Orthorhombic TmEu2Ir3Ga8 from first principles

The starting structure is that of Tm3Ir3Ga8 (Immm), with the Tm on one of its sites replaced by Eu.

Method
VASP relaxed the atoms and the lattice in PBE+U, with PBE PAW potentials (Ga_d, Eu, Tm_3, Ir), a 520 eV cutoff, Gaussian smearing of 0.1 eV, U = 6 eV on Eu f and 7×7×7 k-points along the computed cell's own vectors. The spins are collinear and spin–orbit coupling is left out, so no moment has an orbital part. An atom's moment is the part within a sphere round it, so the atoms' moments needn't add up to the cell's. In a test, a search of spin orders like the one below ended with antiparallel spins for three in four known antiferromagnets, and with parallel ones for seven in eight ferromagnets.

Computing times, on virtual CPUs of a shared Intel Xeon server
Method | k-points | Work | Runs | Total CPU time
PBE+U (VASP) | 7×7×7 | 1 cell of 14 atoms, relaxed | 7 | 170 h
A total includes any relaxation, mostly from another method's geometry, and further runs for band edges, spin states, other properties or references, whose cells and meshes can differ.

The 4f electrons of Tm are frozen in the core, as in Tm³⁺, so no computed moment includes theirs. By Hund's rules the free ion has 7 μB, from spin and orbit together, and a crystal's field can lower that. The PBE+U formation energy is against the pure elements, each relaxed by the same method, and has no fitted corrections. In a test on known compounds, such values lay typically 0.05 eV per atom from measured enthalpies, and over 0.18 in one case of ten. It doesn't show whether the crystal is stable against other compounds.

Structure
The crystal is orthorhombic, Immm (No. 71), with a = 4.285 Å, b = 9.679 Å, c = 12.891 Å. These and the sites are of the conventional cell, and the computed one has 14 atoms.

Element | Site | Position | Spin moment in PBE+U, without the 4f electrons of Tm (μB)
Ga | 8l | 0, 0.2847, 0.3825 | 0.00
Ga | 8l | 0, 0.3660, 0.1686 | 0.00
Eu | 4i | 0, 0, 0.1797 | 6.68
Tm | 2c | 0, 0, 1/2 | 0.01
Ir | 2b | 1/2, 0, 0 | −0.05
Ir | 4g | 0, 0.2335, 0 | −0.02

Results
Net spin moment of the 14-atom cell, without the 4f electrons of Tm: PBE+U gives 14.00 μB
Formation energy: PBE+U gives −0.497 eV/atom
Volume: PBE+U gives 19.09 Å³ per atom

In PBE+U the state given has parallel spins, and no gap or one of under 0.1 eV. Its spins started with sizes of 7 μB on Eu. The crystal was first relaxed from a start with parallel spins, and two other patterns of signs were then tried at that geometry. The first state is the one given. The nearest other had antiparallel spins that cancel, and lay within 1 meV per atom of Eu of it, above or below. So small a difference leaves the true order open. The relaxation kept the symmetry of the atoms and their starting spins. Any distortions of under 0.02 Å were then averaged out.